AgIn2Au (I4mm)

This crystal was derived from AgIn2Sn (Cm; itself made from In by substitution) by replacing Sn by Au.

How was it computed?
Structure relaxed by PBEsol in our DFT code. Relaxed separately: the machine-learned potential PET-OMAD-S.

Computing times, on virtual CPUs of a shared AMD EPYC server
Method | k-points | One run
PBEsol (our DFT code) | 13×13×4 | 63 s on 1 CPU
r2SCAN (VASP) | 13×13×4 | not given
HSE06 (our DFT code) | 11×11×3 | 2 min on 4 CPUs
HISS (our DFT code) | 11×11×3 | 2.5 min on 4 CPUs
PET-OMAD-S | n/a | under 1 s on 1 CPU
One run is the wall time to compute the 4-atom cell from scratch, at fixed geometry with those k-points, plus any analysis of its bands, orbitals and charges, which differs between methods.

An atom moved by 1.0 Å as the cell relaxed, so its bonds may not be those that it was built with. The cell's proportions changed by 90% as it relaxed. The plasma energy is the unscreened one, from the bands' slopes on the Fermi surface, which was sampled on a fine grid of its own, and not on the k-mesh. It is not the plasmon's energy, which is shifted by transitions between bands. Among metals that have been measured, Drude fits to optical data mostly come within 10% of such values for simple and noble metals. They are up to about 40% lower for transition metals and their compounds, and lower still for strongly correlated ones. The mean over directions is a root mean square. Spin-orbit coupling can matter with Au: in tests on metals with 5d elements, it lowered the plasma energy by 5% typically and 17% at most. The product ρλ of resistivity and mean free path follows from the Fermi surface alone, which was sampled on a fine grid of its own, and not on the k-mesh. It assumes one mean free path λ for all electrons, and gives neither ρ nor λ by itself. The smaller it is, the less resistivity a thin film's or wire's surfaces add. As a guide to real films it is rough: among metals that have been measured, fits to resistivity against thickness match it for some, and are larger for most, at times tenfold. The mean over directions is a harmonic one. Spin-orbit coupling can matter with Au: in tests on W and Pt, it raised ρλ by 10 to 25%.

What does the calculation predict?
Property | PBEsol | PET-OMAD-S
Formation energy (eV/atom) | −0.082 | −0.082
Volume per atom (Å³) | 21.13 | 21.11
Drude plasma energy (mean over directions), in eV | 7.26 | n/a
Resistivity times mean free path, ρλ (mean over directions), in 10⁻¹⁶ Ω m² | 11.24 | n/a

It has no band gap in PBEsol. It has none in HSE06 or HISS either. BEEF-vdW in the program VASP disagrees on the volume per atom, giving 24.00 Å³. r2SCAN in our DFT code has no result, as its relaxation didn't settle in 14 steps.

What is known of its stability?
At 0 K, PBEsol finds an imaginary vibration in a supercell of 256 atoms, which may only come from too few k-points.

Where are the atoms?
data_AgIn2Au
_symmetry_space_group_name_H-M 'I4mm'
_symmetry_Int_Tables_number 107
_cell_length_a 3.264
_cell_length_b 3.264
_cell_length_c 15.867
_cell_angle_alpha 90
_cell_angle_beta 90
_cell_angle_gamma 90
loop_
_atom_site_label
_atom_site_fract_x
_atom_site_fract_y
_atom_site_fract_z
Ag1 0 0 0.0715
In1 0 0 0.2842
In2 0 0 0.4645
Au1 0 0 0.6798